Computed properties of Hf3ZrSi4C8 (Cm)

This crystal was built from HfSiC2 (Cm; itself made from SiC by substitution) by replacing 25% of the Hf by Zr in an ordered pattern.

How was it computed?
PBEsol: plane-wave DFT, gave the structure
PET-MAD-S 1.6: machine-learned potential, relaxed for itself

Computing times, on virtual CPUs of a shared Intel Xeon (Granite Rapids) server
Method | k-points | One run
PBEsol | 8×5×8 | 4.6 min on 2 CPUs
PET-MAD-S 1.6 | n/a | under 1 s on 1 CPU
One run is the wall time to compute the 16-atom cell from scratch, at fixed geometry with those k-points, plus any analysis of its bands, orbitals and charges, which differs between methods.

The formation energy's elemental references include diamond-cubic C. In PBEsol, the valence edge lies off the points of symmetry and was only roughly located, which at times puts the hole mass 10% or more off.

Where are the atoms?
The crystal is monoclinic, Cm (No. 8), with a = 21.629 Å, b = 3.290 Å, c = 5.817 Å, β = 102.8°. Its sites are C 2a (0.6139, 0, 0.230), 2a (0.3744, 0, 0.670), 2a (0.7732, 0, 0.789), 2a (0.9987, 0, 0.003), 2a (0.1398, 0, 0.801), 2a (0.8743, 0, 0.250), 2a (0.2344, 0, 0.329), 2a (0.4973, 0, 0.463); Si 2a (0.5250, 0, 0.173), 2a (0.2882, 0, 0.641), 2a (0.1465, 0, 0.138), 2a (0.4076, 0, 0.404); Zr 2a (0.6707, 0, 0.609); Hf 2a (0.8950, 0, 0.900), 2a (0.0351, 0, 0.686), 2a (0.7739, 0, 0.160).

What does the calculation predict?
Property | PBEsol | PET-MAD-S 1.6
Band gap (eV) | 0.57 | n/a
Formation energy (eV/atom) | −0.065 | −0.217
Volume per atom (Å³) | 12.62 | 12.70
Bulk modulus (GPa) | n/a | 175
Harmonic-mean electron mass (m_e) | 0.625 | n/a
Harmonic-mean hole mass (m_e) | 1.51 | n/a

In PBEsol the gap is indirect; the valence edge is mainly C p and Hf d.

What is known of its stability?
At 0 K, PET-MAD-S 1.6 finds no imaginary vibration in a supercell of 32 atoms. Its PBEsol energy of mixing from HfSiC2 and ZrSiC2 in the Cm structure is −3 meV/atom.